Monoclinic Sb4P2TeS3 from first principles

This crystal was derived from Sb2AsS2 (C2/m) by replacing 25% of the S by Te in an ordered pattern, then replacing As by P.

The geometry is from HSE06+D3 (VASP, 370 eV cutoff) under symmetry constraints. Single-point runs followed with r2SCAN+D4 (VASP) and MS-B86bl (VASP). Values from r2SCAN+D3(BJ) (VASP) follow a separate relaxation.

Computing times, on virtual CPUs of a shared Intel Xeon server
Method | k-points | One run
HSE06+D3 (VASP) | 5×5×2 | 18 min on 16 CPUs
r2SCAN+D3(BJ) (VASP) | 9×9×3 | 3.9 min on 4 CPUs
r2SCAN+D4 (VASP) | 9×9×3 | 11 min on 1 CPU
MS-B86bl (VASP) | 9×9×3 | 9.1 min on 2 CPUs
One run is the wall time to compute the 10-atom cell from scratch, at fixed geometry with those k-points, plus any analysis of its bands, orbitals and charges, which differs between methods. Semilocal runs correct the energies, forces and stresses of HSE06+D3 (VASP) for a coarse k-mesh, and a single run's time leaves them out.

Spin-orbit coupling is left out of the properties listed below, though the crystal holds Sb and Te. The formation energy's elemental references include orthorhombic P and the S8 molecule. HSE06+D3 (VASP): In tests on layered crystals, this functional mostly had a layer's own lattice within 1%, but put the layers 2 to 3% too far apart. MS-B86bl is a meta-GGA “made simple”, meant for molecules on metals. MS-B86bl typically makes a semiconductor's gap 0.8 eV too narrow. The HSE06+D3 k-mesh is coarse, which can put its gap about 0.05 eV off.

The crystal is monoclinic (Cm). Its primitive cell in POSCAR format:
Sb4P2TeS3
1.0
1.965 -5.421 0.0052
-1.965 -5.421 0.0052
0 5.9009 -11.6397
Te S P Sb
1 3 2 4
Direct
0.2245 0.2245 0.7317
0.7889 0.7889 0.2645
0.4061 0.4061 0.0939
0.6077 0.6077 0.9343
0.3966 0.3966 0.4979
0.586 0.586 0.478
0.0428 0.0428 0.3333
0.9341 0.9341 0.6397
0.19 0.19 0.1057
0.8232 0.8232 0.921

Property | HSE06+D3 | r2SCAN+D3(BJ) | r2SCAN+D4 | MS-B86bl
Band gap (eV) | 0.54 | 0.27 | 0.28 | 0.19
Formation energy (eV/atom) | n/a | −0.174 | n/a | n/a
Volume per atom (Å³) | 24.79 | 25.06 | n/a | n/a

In HSE06+D3 the gap is direct.